Relaxed structures: MgCdCu2O4

In MgCdCu2O4, every Cu atom was replaced by Zn, Ge or Pb. Each began in the structure of MgCdCu2O4, and the atoms and the lattice relaxed within its symmetry.

MgCdCu2O4 (P4mm), unstable to distortion according to a learned potential, relaxed in r2SCAN (VASP) (doubtful):
{"group": "P4mm", "cell": {"a": 3.902, "c": 6.998}, "sites": [["Cd", "1b", 0.5, 0.5, 0.3757], ["Cu", "1a", 0, 0, 0.5552], ["Cu", "1b", 0.5, 0.5, 0.996], ["Mg", "1a", 0, 0, 0.993], ["O", "2c", 0, 0.5, 0.015], ["O", "2c", 0, 0.5, 0.5251]]}

MgCdCu2O4 (P4mm), unstable to distortion according to a learned potential, relaxed in PBEsol (VASP):
{"group": "P4mm", "cell": {"a": 3.893, "c": 7.088}, "sites": [["Cd", "1b", 0.5, 0.5, 0.3762], ["Cu", "1a", 0, 0, 0.5555], ["Cu", "1b", 0.5, 0.5, 0.0053], ["Mg", "1a", 0, 0, 0.9864], ["O", "2c", 0, 0.5, 0.0149], ["O", "2c", 0, 0.5, 0.5234]]}

MgCdZn2O4 (P4mm), unstable to distortion according to a learned potential, relaxed in r2SCAN (VASP):
{"group": "P4mm", "cell": {"a": 3.977, "c": 6.831}, "sites": [["Cd", "1b", 0.5, 0.5, 0.3824], ["Mg", "1a", 0, 0, 0.0374], ["O", "2c", 0, 0.5, 0.0137], ["O", "2c", 0, 0.5, 0.5227], ["Zn", "1a", 0, 0, 0.5604], ["Zn", "1b", 0.5, 0.5, 0.947]]}

MgCdZn2O4 (P4mm), unstable to distortion according to a learned potential, relaxed in PBEsol (VASP):
{"group": "P4mm", "cell": {"a": 3.973, "c": 6.816}, "sites": [["Cd", "1b", 0.5, 0.5, 0.379], ["Mg", "1a", 0, 0, 0.043], ["O", "2c", 0, 0.5, 0.0147], ["O", "2c", 0, 0.5, 0.5206], ["Zn", "1a", 0, 0, 0.5594], ["Zn", "1b", 0.5, 0.5, 0.948]]}

MgCdGe2O4 (P4mm), unstable to distortion according to a learned potential, relaxed in r2SCAN (VASP):
{"group": "P4mm", "cell": {"a": 3.65, "c": 9.002}, "sites": [["Cd", "1b", 0.5, 0.5, 0.3729], ["Ge", "1a", 0, 0, 0.6062], ["Ge", "1b", 0.5, 0.5, 0.0862], ["Mg", "1a", 0, 0, 0.9048], ["O", "2c", 0, 0.5, 0.5174], ["O", "2c", 0, 0.5, 0.9975]]}

MgCdGe2O4 (P4mm), unstable to distortion according to a learned potential, relaxed in PBEsol (VASP):
{"group": "P4mm", "cell": {"a": 3.666, "c": 8.973}, "sites": [["Cd", "1b", 0.5, 0.5, 0.3734], ["Ge", "1a", 0, 0, 0.6056], ["Ge", "1b", 0.5, 0.5, 0.0876], ["Mg", "1a", 0, 0, 0.9058], ["O", "2c", 0, 0.5, 0.5159], ["O", "2c", 0, 0.5, 0.998]]}

MgCdPb2O4 (P4mm), unstable to distortion according to a learned potential, relaxed in r2SCAN (VASP):
{"group": "P4mm", "cell": {"a": 4.012, "c": 8.227}, "sites": [["Cd", "1b", 0.5, 0.5, 0.3366], ["Mg", "1a", 0, 0, 0.1153], ["O", "2c", 0, 0.5, 0.07], ["O", "2c", 0, 0.5, 0.4509], ["Pb", "1a", 0, 0, 0.589], ["Pb", "1b", 0.5, 0.5, 0.9172]]}

MgCdPb2O4 (P4mm), unstable to distortion according to a learned potential, relaxed in PBEsol (VASP):
{"group": "P4mm", "cell": {"a": 4.005, "c": 8.021}, "sites": [["Cd", "1b", 0.5, 0.5, 0.3362], ["Mg", "1a", 0, 0, 0.1157], ["O", "2c", 0, 0.5, 0.0674], ["O", "2c", 0, 0.5, 0.4537], ["Pb", "1a", 0, 0, 0.595], ["Pb", "1b", 0.5, 0.5, 0.911]]}
